Relaxed structures: Ta3WB3

Hydrostatic pressure was applied to Ta3WB3. The atoms and the lattice relaxed at each pressure.

Ta3WB3 (R3m), at 3 GPa, relaxed in r2SCAN (VASP):
{"group": "R3m", "cell": {"a": 3.203, "c": 30.129}, "sites": [["B", "3a", 0, 0, 0.0809], ["B", "3a", 0, 0, 0.5029], ["B", "3a", 0, 0, 0.9993], ["Ta", "3a", 0, 0, 0.2104], ["Ta", "3a", 0, 0, 0.6248], ["Ta", "3a", 0, 0, 0.7918], ["W", "3a", 0, 0, 0.3749]]}

Ta3WB3 (R3m), at 3 GPa, relaxed in PBEsol (Quantum ESPRESSO):
{"group": "R3m", "cell": {"a": 3.182, "c": 29.971}, "sites": [["B", "3a", 0, 0, 0.0009], ["B", "3a", 0, 0, 0.4971], ["B", "3a", 0, 0, 0.9189], ["Ta", "3a", 0, 0, 0.208], ["Ta", "3a", 0, 0, 0.3756], ["Ta", "3a", 0, 0, 0.7893], ["W", "3a", 0, 0, 0.6252]]}

Ta3WB3 (R3m), at 6 GPa, relaxed in r2SCAN (VASP):
{"group": "R3m", "cell": {"a": 3.19, "c": 30.032}, "sites": [["B", "3a", 0, 0, 0.081], ["B", "3a", 0, 0, 0.5029], ["B", "3a", 0, 0, 0.9992], ["Ta", "3a", 0, 0, 0.2105], ["Ta", "3a", 0, 0, 0.6246], ["Ta", "3a", 0, 0, 0.7919], ["W", "3a", 0, 0, 0.3748]]}

Ta3WB3 (R3m), at 6 GPa, relaxed in PBEsol (Quantum ESPRESSO):
{"group": "R3m", "cell": {"a": 3.17, "c": 29.875}, "sites": [["B", "3a", 0, 0, 0.001], ["B", "3a", 0, 0, 0.497], ["B", "3a", 0, 0, 0.9188], ["Ta", "3a", 0, 0, 0.208], ["Ta", "3a", 0, 0, 0.3758], ["Ta", "3a", 0, 0, 0.7891], ["W", "3a", 0, 0, 0.6253]]}

Ta3WB3 (R3m), at 12 GPa, relaxed in r2SCAN (VASP):
{"group": "R3m", "cell": {"a": 3.166, "c": 29.845}, "sites": [["B", "3a", 0, 0, 0.0811], ["B", "3a", 0, 0, 0.503], ["B", "3a", 0, 0, 0.999], ["Ta", "3a", 0, 0, 0.2109], ["Ta", "3a", 0, 0, 0.6243], ["Ta", "3a", 0, 0, 0.792], ["W", "3a", 0, 0, 0.3747]]}

Ta3WB3 (R3m), at 12 GPa, relaxed in PBEsol (Quantum ESPRESSO):
{"group": "R3m", "cell": {"a": 3.146, "c": 29.691}, "sites": [["B", "3a", 0, 0, 0.0012], ["B", "3a", 0, 0, 0.4969], ["B", "3a", 0, 0, 0.9187], ["Ta", "3a", 0, 0, 0.2079], ["Ta", "3a", 0, 0, 0.3761], ["Ta", "3a", 0, 0, 0.7888], ["W", "3a", 0, 0, 0.6254]]}
